Relaxed structures from a DFT study of As on Cd's site in CdS (F-43m)

They can include metastable forms and reference structures, such as a clean host or a free molecule. Learned potentials proposed many of the starting structures, and made any amorphous part.

A periodic cell (AsCd26S27, charge +3), relaxed in r2SCAN:
54
Lattice="-8.8163 0 8.8163 0 8.8163 8.8163 -8.8163 8.8163 0" pbc="T T T"
As -8.815 8.814 0.003
Cd -3.001 3.004 0.098
Cd -5.823 5.827 0.097
Cd -5.873 2.949 2.938
Cd -2.942 5.879 2.941
Cd -3.011 0.114 3.011
Cd -0.103 3.008 3.008
Cd -8.725 5.836 2.985
Cd -5.824 8.731 2.993
S -4.405 4.401 4.411
S -7.357 7.357 4.423
S -10.265 10.265 4.43
Cd -5.81 0.116 5.81
Cd -8.712 3.017 5.801
Cd -0.099 5.826 5.824
Cd -2.992 8.73 5.823
Cd -2.938 2.945 5.88
Cd -11.745 5.898 5.89
Cd -5.873 5.879 5.875
Cd -8.812 8.817 5.926
Cd -5.894 11.748 5.893
S -10.288 7.337 7.343
S -7.341 10.285 7.345
S -7.363 4.417 7.364
S -4.42 7.36 7.361
S -13.204 10.264 7.369
S -10.268 13.202 7.366
Cd -5.81 3.008 8.714
Cd -2.997 5.822 8.719
Cd -8.816 5.93 8.816
Cd -11.705 8.816 8.819
Cd -5.925 8.818 8.815
Cd -8.813 11.712 8.818
S -16.35 10.085 10.1
S -10.095 16.345 10.094
S -10.268 4.417 10.27
S -7.341 7.337 10.29
S -13.209 7.36 10.275
S -10.287 10.284 10.29
S -4.424 10.266 10.266
S -13.222 13.222 10.296
S -7.361 13.205 10.273
Cd -5.892 5.896 11.743
Cd -8.817 8.817 11.706
Cd -11.741 11.746 11.737
S -10.271 7.359 13.211
S -13.223 10.292 13.226
S -7.364 10.267 13.205
S -16.155 13.223 13.231
S -10.296 13.228 13.216
S -13.227 16.151 13.227
S -13.226 13.222 16.156
S -10.094 10.085 16.351
S -16.355 16.345 16.358

A periodic cell (AsCd26S27, charge +1), relaxed in r2SCAN:
54
Lattice="-8.8163 0 8.8163 0 8.8163 8.8163 -8.8163 8.8163 0" pbc="T T T"
Cd -2.933 2.954 0.086
Cd -5.891 2.996 2.924
Cd -5.873 8.807 2.943
Cd -2.997 0.051 3.006
Cd -0.05 2.977 2.967
Cd -8.832 5.874 2.974
S -4.407 4.432 4.408
S -7.362 7.368 4.409
S -10.289 10.301 4.43
Cd -5.813 0.052 5.824
Cd -8.726 2.958 5.876
Cd -2.924 2.994 5.887
Cd -11.735 5.875 5.902
Cd -5.867 5.919 5.866
Cd -8.816 8.842 5.895
Cd -2.917 8.781 5.899
Cd -5.862 11.748 5.897
S -10.281 7.359 7.348
S -13.199 10.303 7.341
S -7.338 4.446 7.359
S -4.407 7.359 7.372
S -7.346 10.296 7.356
S -10.269 13.26 7.363
Cd -5.846 2.978 8.763
Cd -14.657 5.871 8.809
Cd -8.812 5.928 8.821
Cd -2.974 5.86 8.83
Cd -11.734 8.842 8.812
Cd -5.894 8.836 8.823
Cd -8.815 11.768 8.816
As -8.789 17.558 8.845
S -16.253 10.253 10.189
S -10.272 4.445 10.294
S -13.22 7.369 10.271
S -7.334 7.351 10.298
S -10.277 10.297 10.286
S -4.427 10.295 10.301
S -13.231 13.192 10.312
S -7.363 13.264 10.273
S -10.359 16.185 10.351
Cd -8.811 8.837 11.736
Cd -11.763 5.919 11.767
Cd -5.88 5.883 11.754
Cd -11.737 11.745 11.773
S -10.257 7.361 13.227
S -13.206 10.258 13.246
S -7.33 10.293 13.204
S -16.139 13.194 13.22
S -13.214 16.125 13.238
S -10.274 13.188 13.266
Cd -8.8 5.866 14.664
S -16.097 16.188 16.103
S -13.184 13.187 16.179
S -10.145 10.209 16.298

A periodic cell (AsCd26S27, charge +2, atomic moments summing to 0.7 μB), relaxed in r2SCAN:
54
Lattice="-8.8163 0 8.8163 0 8.8163 8.8163 -8.8163 8.8163 0" pbc="T T T"
Cd -5.833 5.856 0.047
Cd -2.969 2.985 0.102
Cd -5.874 2.984 2.942
Cd -2.99 0.075 3.004
Cd -0.081 2.993 2.99
Cd -8.773 5.857 2.983
Cd -5.85 8.756 2.967
S -4.404 4.436 4.412
S -7.362 7.367 4.426
S -10.281 10.29 4.436
Cd -5.813 0.075 5.828
Cd -8.713 2.987 5.843
Cd -0.032 5.852 5.844
Cd -2.936 2.985 5.88
Cd -11.731 5.889 5.904
Cd -5.869 5.911 5.878
Cd -2.952 8.745 5.862
Cd -8.816 8.84 5.916
Cd -5.873 11.738 5.898
S -7.347 4.441 7.364
S -10.281 7.355 7.351
S -4.414 7.365 7.376
S -13.196 10.29 7.352
S -7.343 10.294 7.359
S -10.268 13.235 7.365
Cd -5.827 2.992 8.736
Cd -8.81 5.937 8.822
Cd -2.974 5.85 8.783
Cd -11.714 8.84 8.817
Cd -5.908 8.836 8.83
Cd -8.811 11.751 8.82
As -8.804 17.604 8.829
S -16.28 10.19 10.167
S -10.237 16.247 10.246
S -10.267 4.44 10.285
S -7.332 7.347 10.299
S -13.205 7.368 10.271
S -10.272 10.294 10.29
S -4.423 10.287 10.296
S -13.22 13.207 10.306
S -7.355 13.237 10.279
Cd -8.8 8.836 11.724
Cd -11.752 5.91 11.764
Cd -5.881 5.887 11.752
Cd -11.736 11.737 11.759
S -10.253 7.365 13.219
S -13.213 10.269 13.236
S -7.335 10.287 13.209
S -16.143 13.207 13.23
S -10.283 13.208 13.243
S -13.214 16.139 13.236
S -13.206 13.208 16.168
S -16.203 16.248 16.216
S -10.139 10.172 16.308

A periodic cell (AsCd63S64, charge +3), relaxed in r2SCAN:
128
Lattice="-11.755 0 11.755 0 11.755 11.755 -11.755 11.755 0" pbc="T T T"
Cd -3.013 3.016 0.115
Cd -8.75 8.754 0.112
Cd -3.02 0.129 3.017
Cd -5.906 2.963 2.956
Cd -0.12 3.019 3.016
Cd -8.798 5.857 2.956
Cd -2.959 5.908 2.957
Cd -11.645 8.759 2.999
Cd -5.853 8.801 2.958
Cd -8.751 11.651 3.004
S -4.405 4.405 4.405
S -7.348 7.348 4.407
S -10.296 10.3 4.435
S -13.21 13.213 4.44
Cd -8.797 2.963 5.847
Cd -2.958 2.962 5.906
Cd -5.877 5.878 5.877
Cd -14.691 8.825 5.895
Cd -8.797 8.801 5.901
Cd -2.96 8.8 5.851
Cd -8.82 14.695 5.897
Cd -11.752 11.756 5.952
S -7.35 4.405 7.349
S -10.296 7.345 7.342
S -4.406 7.348 7.348
S -7.343 10.298 7.342
S -16.167 13.215 7.344
S -13.213 16.168 7.344
S -13.232 10.279 7.358
S -10.277 13.234 7.358
Cd -8.74 0.129 8.738
Cd -11.637 3.024 8.732
Cd -0.117 8.752 8.748
Cd -3.006 11.65 8.748
Cd -5.85 2.962 8.797
Cd -14.692 5.903 8.817
Cd -8.797 5.909 8.795
Cd -2.958 5.855 8.797
Cd -17.615 8.825 8.819
Cd -11.747 8.827 8.822
Cd -5.903 8.801 8.795
Cd -14.688 11.767 8.822
Cd -8.823 11.75 8.822
Cd -11.764 14.691 8.822
Cd -5.897 14.696 8.818
Cd -8.821 17.619 8.819
S -10.299 4.439 10.297
S -7.343 7.345 10.295
S -13.233 7.36 10.277
S -16.152 10.279 10.278
S -10.286 10.287 10.285
S -4.437 10.301 10.294
S -19.071 13.213 10.3
S -13.224 13.225 10.286
S -7.358 13.234 10.276
S -16.167 16.168 10.297
S -10.278 16.153 10.277
S -13.212 19.073 10.298
Cd -8.741 3.019 11.635
Cd -3.01 8.75 11.638
Cd -8.824 8.826 11.746
Cd -14.687 14.691 11.746
As -11.756 0.005 11.755
Cd -5.877 5.884 11.762
Cd -11.756 5.957 11.754
Cd -14.688 8.826 11.762
Cd -17.557 11.756 11.757
Cd -11.755 11.758 11.754
Cd -5.954 11.757 11.751
Cd -8.823 14.691 11.762
Cd -11.754 17.563 11.755
S -22.227 13.035 13.038
S -13.036 22.228 13.033
S -13.212 4.438 13.211
S -16.167 7.345 13.213
S -10.278 7.359 13.232
S -19.074 10.3 13.214
S -13.224 10.287 13.224
S -7.359 10.279 13.231
S -16.152 13.234 13.233
S -10.286 13.225 13.223
S -4.439 13.214 13.207
S -19.128 16.14 13.233
S -13.233 16.154 13.232
S -7.344 16.169 13.211
S -16.138 19.131 13.232
S -10.298 19.075 13.212
Cd -8.82 5.902 14.69
Cd -11.764 8.826 14.686
Cd -5.898 8.824 14.69
Cd -14.688 11.75 14.686
Cd -8.824 11.767 14.686
Cd -17.614 14.696 14.689
Cd -11.748 14.691 14.685
Cd -14.691 17.619 14.689
S -19.128 13.235 16.137
S -22.032 16.141 16.139
S -13.232 19.135 16.132
S -16.14 22.034 16.137
S -13.214 7.345 16.166
S -16.167 10.298 16.166
S -10.279 10.279 16.151
S -13.233 13.234 16.15
S -7.344 13.215 16.165
S -16.166 16.168 16.163
S -10.298 16.169 16.164
S -19.101 19.103 16.165
Cd -11.748 5.884 17.634
Cd -8.821 8.824 17.613
Cd -17.633 11.766 17.631
Cd -11.759 11.757 17.555
Cd -5.879 11.752 17.632
Cd -14.692 14.696 17.61
Cd -17.634 17.638 17.632
Cd -11.763 17.643 17.625
S -13.215 10.3 19.073
S -16.138 13.235 19.126
S -10.301 13.214 19.068
S -13.235 16.145 19.121
S -19.101 16.167 19.1
S -22.034 19.131 19.13
S -16.166 19.104 19.099
S -19.129 22.035 19.127
S -16.138 16.14 22.03
S -19.13 19.131 22.033
S -13.038 13.035 22.224
S -22.232 22.228 22.231
Cd -17.634 17.639 23.501

A periodic cell (AsCd63S64, charge +1), relaxed in r2SCAN:
128
Lattice="-11.755 0 11.755 0 11.755 11.755 -11.755 11.755 0" pbc="T T T"
Cd -2.947 2.939 0.066
Cd -5.899 2.962 2.946
Cd -2.951 5.899 2.946
Cd -8.823 11.719 2.932
Cd -3.006 0.03 3.002
Cd -0.054 2.957 2.961
S -4.412 4.416 4.406
S -7.354 7.357 4.4
S -10.309 10.291 4.402
S -13.236 13.224 4.422
Cd -5.88 0.007 5.877
Cd -8.808 2.963 5.854
Cd -2.951 2.961 5.891
Cd -5.882 5.896 5.872
Cd 0.001 5.868 5.867
Cd -14.697 8.803 5.892
Cd -8.821 8.823 5.874
Cd -11.764 11.758 5.898
Cd -8.817 14.682 5.882
S -7.348 4.417 7.341
S -10.293 7.349 7.341
S -4.408 7.356 7.346
S -13.232 10.281 7.347
S -7.351 10.29 7.344
S -16.165 13.226 7.344
S -10.291 13.224 7.351
S -13.224 16.171 7.35
Cd -8.754 0.032 8.751
Cd -11.687 2.942 8.805
Cd -5.862 2.963 8.801
Cd -14.683 5.864 8.827
Cd -8.808 5.9 8.802
Cd -2.939 5.89 8.815
Cd -17.618 8.803 8.815
Cd -11.756 8.823 8.815
Cd -5.885 8.82 8.811
Cd -0.001 8.789 8.786
Cd -2.926 11.701 8.828
Cd -14.694 11.761 8.815
Cd -8.824 11.754 8.818
Cd -11.761 14.696 8.819
Cd -5.873 14.677 8.825
Cd -8.81 17.611 8.812
S -10.287 4.426 10.289
S -7.345 7.348 10.289
S -13.228 7.35 10.281
S -16.162 10.281 10.277
S -10.288 10.283 10.286
S -4.414 10.287 10.303
S -19.085 13.225 10.273
S -13.226 13.222 10.284
S -7.355 13.222 10.287
S -16.159 16.171 10.285
S -10.289 16.162 10.285
S -13.219 19.117 10.291
Cd -8.792 2.958 11.698
Cd -17.611 11.759 11.746
Cd -14.691 14.696 11.748
Cd -11.755 5.913 11.754
Cd -5.89 5.866 11.754
Cd -14.694 8.823 11.754
Cd -8.819 8.821 11.752
Cd -2.974 8.786 11.752
Cd -11.757 11.757 11.753
Cd -5.906 11.755 11.759
Cd -8.824 14.696 11.757
Cd -11.759 17.624 11.751
Cd -5.864 17.617 11.751
As -11.743 23.452 11.768
S -22.13 13.181 13.132
S -13.219 4.425 13.222
S -16.168 7.349 13.217
S -10.28 7.349 13.229
S -19.105 10.292 13.202
S -13.224 10.283 13.222
S -7.351 10.277 13.231
S -16.159 13.224 13.219
S -10.287 13.221 13.223
S -4.431 13.22 13.233
S -19.118 16.134 13.225
S -13.226 16.162 13.221
S -7.357 16.172 13.219
S -16.173 19.081 13.237
S -10.302 19.123 13.21
S -13.282 22.061 13.26
Cd -8.822 5.873 14.688
Cd -17.634 8.823 14.689
Cd -11.757 8.821 14.69
Cd -5.892 8.805 14.696
Cd -14.691 11.754 14.686
Cd -8.819 11.759 14.69
Cd -17.628 14.681 14.693
Cd -11.753 14.696 14.685
Cd -14.699 17.611 14.7
Cd -8.826 17.65 14.684
Cd -11.768 20.553 14.713
S -19.123 13.205 16.142
S -22.04 16.134 16.147
S -13.22 7.347 16.165
S -16.165 10.29 16.16
S -10.278 10.277 16.159
S -13.222 13.222 16.155
S -7.348 13.224 16.161
S -16.163 16.137 16.173
S -10.291 16.172 16.153
S -19.102 19.075 16.164
S -13.234 19.084 16.171
S -16.181 22.014 16.181
Cd -14.697 8.82 17.625
Cd -8.814 8.805 17.619
Cd -17.629 11.76 17.636
Cd -11.75 11.755 17.603
Cd -14.686 14.677 17.637
Cd -17.63 17.618 17.636
Cd -11.759 17.618 17.645
S -13.206 10.287 19.096
S -16.131 13.199 19.134
S -10.275 13.22 19.078
S -19.092 16.137 19.104
S -13.213 16.123 19.131
S -22.029 19.083 19.095
S -16.156 19.072 19.111
S -19.086 22.014 19.087
S -19.094 19.084 22.033
S -22.005 22.066 21.99
S -16.133 16.122 22.052
S -13.108 13.141 22.154
Cd -20.551 20.552 23.502

A periodic cell (AsCd63S64, charge +2, atomic moments summing to 0.7 μB), relaxed in r2SCAN:
128
Lattice="-11.755 0 11.755 0 11.755 11.755 -11.755 11.755 0" pbc="T T T"
Cd -8.778 8.779 0.048
Cd -2.977 2.974 0.088
Cd -8.809 5.875 2.945
Cd -5.865 8.812 2.946
Cd -2.994 0.063 2.996
Cd -5.897 2.959 2.954
Cd -0.08 2.979 2.985
Cd -2.952 5.902 2.953
Cd -11.709 8.78 2.976
Cd -8.792 11.684 2.963
S -4.407 4.412 4.407
S -7.35 7.354 4.405
S -10.303 10.294 4.42
S -13.223 13.215 4.43
Cd -8.8 2.96 5.857
Cd -2.954 2.959 5.898
Cd -11.757 5.874 5.882
Cd -5.878 5.89 5.877
Cd -14.692 8.812 5.896
Cd -8.81 8.813 5.889
Cd -2.945 8.811 5.865
Cd -17.632 11.754 5.878
Cd -11.758 11.757 5.926
Cd -5.876 11.757 5.879
Cd -8.817 14.684 5.889
S -7.347 4.412 7.348
S -10.293 7.346 7.344
S -4.404 7.354 7.35
S -7.346 10.291 7.347
S -16.165 13.218 7.345
S -13.218 16.167 7.349
S -13.231 10.278 7.354
S -10.283 13.227 7.356
Cd -8.759 0.063 8.762
Cd -11.666 2.975 8.775
Cd -5.857 2.96 8.801
Cd -14.687 5.881 8.824
Cd -8.802 5.902 8.803
Cd -2.946 5.874 8.809
Cd -17.614 8.812 8.818
Cd -11.75 8.824 8.82
Cd -5.89 8.811 8.809
Cd -0.046 8.776 8.778
Cd -2.961 11.676 8.793
Cd -14.69 11.763 8.82
Cd -8.822 11.751 8.822
Cd -11.761 14.693 8.822
Cd -5.884 14.683 8.822
Cd -8.813 17.612 8.817
S -10.292 4.428 10.296
S -7.343 7.346 10.295
S -13.229 7.353 10.281
S -16.155 10.278 10.279
S -10.286 10.283 10.288
S -4.42 10.292 10.305
S -19.08 13.215 10.287
S -13.223 13.222 10.287
S -7.355 13.226 10.285
S -16.161 16.168 10.292
S -10.282 16.156 10.284
S -13.213 19.096 10.297
Cd -8.771 2.979 11.674
Cd -2.978 8.775 11.708
Cd -14.688 14.693 11.749
Cd -17.627 5.873 11.753
Cd -11.754 5.932 11.756
Cd -14.689 8.824 11.76
Cd -8.82 8.823 11.751
Cd -17.584 11.757 11.752
Cd -11.754 11.757 11.755
Cd -5.926 11.756 11.759
Cd -8.822 14.693 11.762
Cd -17.635 17.629 11.759
Cd -11.755 17.595 11.755
As -11.751 23.487 11.759
S -22.169 13.114 13.096
S -13.213 4.428 13.218
S -16.165 7.346 13.217
S -10.278 7.352 13.232
S -19.09 10.294 13.207
S -13.222 10.283 13.224
S -7.353 10.277 13.233
S -16.154 13.227 13.227
S -10.285 13.222 13.225
S -4.429 13.213 13.225
S -19.121 16.135 13.229
S -13.227 16.156 13.228
S -7.348 16.168 13.22
S -16.151 19.106 13.236
S -10.297 19.098 13.214
S -13.161 22.131 13.159
Cd -8.82 5.884 14.69
Cd -11.758 8.823 14.69
Cd -5.894 8.813 14.695
Cd -14.687 11.751 14.688
Cd -8.819 11.762 14.69
Cd -17.621 14.684 14.693
Cd -11.748 14.693 14.688
Cd -14.694 17.612 14.697
S -19.125 13.214 16.14
S -22.036 16.135 16.145
S -13.214 7.345 16.167
S -16.162 10.291 16.164
S -10.276 10.277 16.157
S -13.225 13.226 16.155
S -7.343 13.217 16.166
S -16.163 16.149 16.169
S -10.29 16.168 16.162
S -19.1 19.087 16.166
S -13.231 19.107 16.153
S -16.154 22.023 16.158
Cd -8.815 8.813 17.617
Cd -11.75 11.757 17.583
Cd -14.688 14.683 17.626
Cd -23.506 17.63 17.631
Cd -17.631 17.625 17.635
S -13.204 10.292 19.089
S -16.134 13.211 19.13
S -10.284 13.214 19.08
S -19.096 16.149 19.103
S -13.222 16.132 19.127
S -22.029 19.106 19.115
S -16.16 19.085 19.105
S -19.108 22.023 19.112
S -16.137 16.131 22.043
S -19.111 19.107 22.035
S -22.106 22.132 22.106
S -13.085 13.102 22.179

A periodic cell (AsCd26S27, charge +3), relaxed in HSE06:
54
Lattice="-8.8163 0 8.8163 0 8.8163 8.8163 -8.8163 8.8163 0" pbc="T T T"
Cd -3.015 3.018 0.122
Cd -5.812 5.817 0.12
Cd -5.869 2.954 2.944
Cd -2.949 5.872 2.949
Cd -3.023 0.139 3.024
Cd -0.127 3.021 3.021
Cd -8.7 5.824 2.997
Cd -5.814 8.708 3.002
S -4.405 4.399 4.411
S -7.352 7.354 4.434
S -10.27 10.27 4.441
Cd -5.797 0.14 5.797
Cd -8.69 3.028 5.789
Cd -0.123 5.815 5.813
Cd -3.001 8.708 5.813
Cd -2.943 2.95 5.874
Cd -11.74 5.901 5.893
Cd -5.866 5.873 5.867
Cd -8.812 8.816 5.926
Cd -5.896 11.744 5.897
S -10.284 7.341 7.348
S -7.345 10.28 7.348
S -7.357 4.43 7.357
S -4.432 7.355 7.354
S -13.192 10.27 7.363
S -10.273 13.191 7.361
Cd -5.798 3.02 8.69
Cd -3.006 5.813 8.694
Cd -8.816 5.929 8.816
Cd -11.705 8.816 8.819
Cd -5.925 8.817 8.815
Cd -8.813 11.711 8.818
As -8.815 17.616 8.817
S -16.356 10.084 10.096
S -10.1 16.343 10.103
S -10.274 4.429 10.276
S -7.346 7.341 10.286
S -13.197 7.354 10.28
S -10.284 10.281 10.287
S -4.436 10.273 10.272
S -13.22 13.224 10.289
S -7.356 13.194 10.277
Cd -5.895 5.9 11.74
Cd -8.818 8.817 11.707
Cd -11.737 11.743 11.735
S -10.278 7.355 13.2
S -13.224 10.284 13.225
S -7.36 10.274 13.194
S -16.16 13.224 13.232
S -10.288 13.23 13.215
S -13.226 16.157 13.227
S -13.228 13.225 16.162
S -10.09 10.087 16.357
S -16.346 16.341 16.351

A periodic cell (AsCd26S27, charge +2, net moment 1 μB), relaxed in HSE06:
54
Lattice="-8.8163 0 8.8163 0 8.8163 8.8163 -8.8163 8.8163 0" pbc="T T T"
Cd -5.833 5.858 0.048
Cd -2.968 2.986 0.097
Cd -5.871 2.98 2.943
Cd -2.99 0.079 3.003
Cd -0.076 2.992 2.987
Cd -8.772 5.858 2.981
Cd -5.85 8.763 2.966
S -4.402 4.432 4.413
S -7.358 7.365 4.418
S -10.28 10.291 4.43
Cd -5.813 0.08 5.828
Cd -8.718 2.988 5.846
Cd -0.034 5.854 5.846
Cd -2.936 2.98 5.881
Cd -11.733 5.887 5.901
Cd -5.869 5.907 5.878
Cd -8.815 8.838 5.911
Cd -2.951 8.752 5.864
Cd -5.873 11.743 5.894
S -7.345 4.432 7.362
S -10.281 7.353 7.351
S -4.406 7.361 7.372
S -13.202 10.291 7.353
S -7.342 10.294 7.358
S -10.27 13.239 7.363
Cd -5.83 2.991 8.739
Cd -8.809 5.929 8.823
Cd -2.972 5.853 8.781
Cd -11.721 8.838 8.818
Cd -5.9 8.834 8.828
Cd -8.811 11.755 8.821
As -8.803 17.603 8.83
S -16.3 10.17 10.147
S -10.221 16.268 10.23
S -10.269 4.432 10.288
S -7.332 7.348 10.3
S -13.213 7.366 10.276
S -10.274 10.293 10.291
S -4.416 10.288 10.295
S -13.22 13.208 10.299
S -7.351 13.241 10.282
Cd -8.803 8.834 11.732
Cd -11.753 5.906 11.763
Cd -5.88 5.886 11.752
Cd -11.739 11.742 11.759
S -10.259 7.361 13.226
S -13.213 10.266 13.236
S -7.336 10.289 13.216
S -16.149 13.209 13.23
S -10.278 13.209 13.242
S -13.215 16.144 13.235
S -13.207 13.208 16.173
S -16.218 16.269 16.232
S -10.119 10.153 16.329

A periodic cell (AsCd26S27, charge +1), relaxed in HSE06:
54
Lattice="-8.8163 0 8.8163 0 8.8163 8.8163 -8.8163 8.8163 0" pbc="T T T"
Cd -2.931 2.953 0.082
Cd -5.888 2.998 2.927
Cd -5.875 8.805 2.94
Cd -2.998 0.053 3.007
Cd -0.052 2.971 2.961
Cd -8.834 5.878 2.969
S -4.406 4.436 4.409
S -7.362 7.366 4.402
S -10.29 10.303 4.428
Cd -5.811 0.056 5.822
Cd -8.733 2.955 5.882
Cd -2.926 2.996 5.886
Cd -11.735 5.874 5.9
Cd -5.869 5.921 5.867
Cd -8.817 8.841 5.892
Cd -2.915 8.783 5.901
Cd -5.862 11.745 5.892
S -10.282 7.358 7.35
S -13.202 10.304 7.341
S -7.336 4.44 7.355
S -4.4 7.357 7.371
S -7.347 10.296 7.359
S -10.271 13.266 7.361
Cd -5.853 2.972 8.761
Cd -14.661 5.877 8.806
Cd -8.811 5.921 8.82
Cd -2.967 5.869 8.835
Cd -11.739 8.842 8.814
Cd -5.887 8.837 8.825
Cd -8.815 11.778 8.818
As -8.789 17.556 8.844
S -16.267 10.233 10.177
S -10.275 4.44 10.296
S -13.226 7.367 10.272
S -7.333 7.351 10.298
S -10.275 10.296 10.287
S -4.422 10.298 10.303
S -13.234 13.189 10.304
S -7.358 13.271 10.276
S -10.35 16.203 10.346
Cd -8.807 8.837 11.744
Cd -11.762 5.921 11.764
Cd -5.879 5.881 11.754
Cd -11.742 11.745 11.772
S -10.26 7.358 13.233
S -13.206 10.252 13.244
S -7.329 10.299 13.21
S -16.146 13.19 13.218
S -13.214 16.126 13.239
S -10.271 13.185 13.264
Cd -8.797 5.873 14.67
S -16.102 16.207 16.107
S -13.185 13.185 16.181
S -10.13 10.186 16.318

A periodic cell (AsCd26S27, charge +3), relaxed in DD-RSH-CAM:
54
Lattice="-8.8163 0 8.8163 0 8.8163 8.8163 -8.8163 8.8163 0" pbc="T T T"
Cd -3.009 3.012 0.117
Cd -5.818 5.822 0.116
Cd -5.87 2.952 2.943
Cd -2.948 5.873 2.948
Cd -3.017 0.132 3.018
Cd -0.122 3.015 3.015
Cd -8.704 5.829 2.991
Cd -5.82 8.712 2.997
S -4.405 4.399 4.411
S -7.353 7.354 4.432
S -10.27 10.27 4.439
Cd -5.803 0.133 5.803
Cd -8.695 3.022 5.795
Cd -0.118 5.821 5.819
Cd -2.996 8.712 5.819
Cd -2.942 2.948 5.875
Cd -11.741 5.9 5.893
Cd -5.868 5.874 5.868
Cd -8.812 8.815 5.925
Cd -5.895 11.744 5.896
S -10.285 7.341 7.347
S -7.345 10.281 7.348
S -7.357 4.428 7.357
S -4.429 7.356 7.354
S -13.195 10.27 7.364
S -10.272 13.194 7.362
Cd -5.804 3.014 8.696
Cd -3 5.819 8.7
Cd -8.816 5.927 8.816
Cd -11.706 8.816 8.819
Cd -5.924 8.816 8.815
Cd -8.813 11.711 8.818
As -8.815 17.615 8.817
S -16.367 10.075 10.085
S -10.09 16.355 10.093
S -10.274 4.427 10.275
S -7.346 7.341 10.287
S -13.2 7.355 10.28
S -10.284 10.282 10.287
S -4.434 10.272 10.271
S -13.22 13.224 10.287
S -7.357 13.197 10.276
Cd -5.894 5.899 11.741
Cd -8.818 8.816 11.708
Cd -11.737 11.744 11.736
S -10.277 7.355 13.202
S -13.224 10.283 13.225
S -7.36 10.273 13.196
S -16.162 13.225 13.232
S -10.286 13.231 13.215
S -13.226 16.159 13.227
S -13.228 13.226 16.164
S -10.079 10.078 16.368
S -16.356 16.353 16.361

A periodic cell (AsCd26S27, charge +2, net moment 1 μB), relaxed in DD-RSH-CAM:
54
Lattice="-8.8163 0 8.8163 0 8.8163 8.8163 -8.8163 8.8163 0" pbc="T T T"
Cd -5.836 5.861 0.045
Cd -2.963 2.982 0.094
Cd -5.872 2.979 2.943
Cd -2.988 0.077 3.001
Cd -0.072 2.987 2.983
Cd -8.775 5.861 2.978
Cd -5.855 8.767 2.961
S -4.402 4.433 4.413
S -7.358 7.366 4.415
S -10.28 10.291 4.428
Cd -5.815 0.077 5.83
Cd -0.031 5.857 5.849
Cd -8.722 2.983 5.851
Cd -2.935 2.979 5.881
Cd -11.734 5.886 5.9
Cd -5.87 5.907 5.879
Cd -8.815 8.837 5.91
Cd -2.946 8.756 5.869
Cd -5.872 11.743 5.894
S -7.345 4.431 7.362
S -10.282 7.353 7.351
S -4.404 7.362 7.372
S -13.204 10.292 7.354
S -7.342 10.295 7.358
S -10.269 13.242 7.363
Cd -5.834 2.987 8.743
Cd -8.809 5.927 8.823
Cd -2.969 5.856 8.784
Cd -11.721 8.838 8.818
Cd -5.899 8.834 8.828
Cd -8.811 11.756 8.821
As -8.803 17.598 8.83
S -16.313 10.16 10.134
S -10.213 16.28 10.222
S -10.269 4.431 10.287
S -7.332 7.348 10.3
S -13.215 7.367 10.275
S -10.274 10.294 10.291
S -4.415 10.289 10.294
S -13.22 13.208 10.298
S -7.352 13.244 10.281
Cd -8.803 8.834 11.733
Cd -11.752 5.907 11.763
Cd -5.88 5.885 11.752
Cd -11.739 11.742 11.76
S -10.259 7.362 13.228
S -13.213 10.264 13.236
S -7.337 10.289 13.217
S -16.151 13.209 13.23
S -10.276 13.209 13.242
S -13.215 16.144 13.235
S -13.207 13.208 16.174
S -16.226 16.282 16.239
S -10.106 10.142 16.343

A periodic cell (AsCd26S27, charge +1), relaxed in DD-RSH-CAM:
54
Lattice="-8.8163 0 8.8163 0 8.8163 8.8163 -8.8163 8.8163 0" pbc="T T T"
Cd -2.927 2.949 0.079
Cd -5.889 2.998 2.926
Cd -5.879 8.808 2.936
Cd -2.998 0.053 3.007
Cd -0.049 2.968 2.958
Cd -8.837 5.88 2.968
S -4.406 4.436 4.409
S -7.362 7.367 4.399
S -10.289 10.304 4.426
Cd -5.811 0.056 5.822
Cd -8.735 2.951 5.886
Cd -2.926 2.995 5.887
Cd -11.734 5.873 5.9
Cd -5.869 5.922 5.867
Cd -8.816 8.841 5.891
Cd -2.911 8.786 5.905
Cd -5.861 11.745 5.892
S -10.283 7.358 7.349
S -13.203 10.305 7.341
S -7.336 4.44 7.355
S -4.398 7.359 7.371
S -7.347 10.297 7.359
S -10.271 13.269 7.361
Cd -5.856 2.969 8.764
Cd -14.662 5.879 8.803
Cd -8.811 5.92 8.82
Cd -2.965 5.871 8.837
Cd -11.74 8.842 8.814
Cd -5.887 8.836 8.825
Cd -8.815 11.778 8.818
As -8.788 17.55 8.845
S -16.279 10.224 10.165
S -10.275 4.439 10.295
S -13.229 7.368 10.272
S -7.333 7.351 10.298
S -10.275 10.297 10.287
S -4.421 10.299 10.302
S -13.235 13.188 10.303
S -7.359 13.275 10.275
S -10.345 16.213 10.34
Cd -8.807 8.837 11.744
Cd -11.762 5.921 11.763
Cd -5.879 5.88 11.755
Cd -11.742 11.744 11.773
S -10.26 7.359 13.235
S -13.206 10.25 13.244
S -7.329 10.3 13.21
S -16.147 13.189 13.217
S -13.214 16.125 13.239
S -10.27 13.184 13.265
Cd -17.611 14.691 14.671
S -16.108 16.217 16.112
S -13.184 13.184 16.182
S -10.117 10.176 16.331
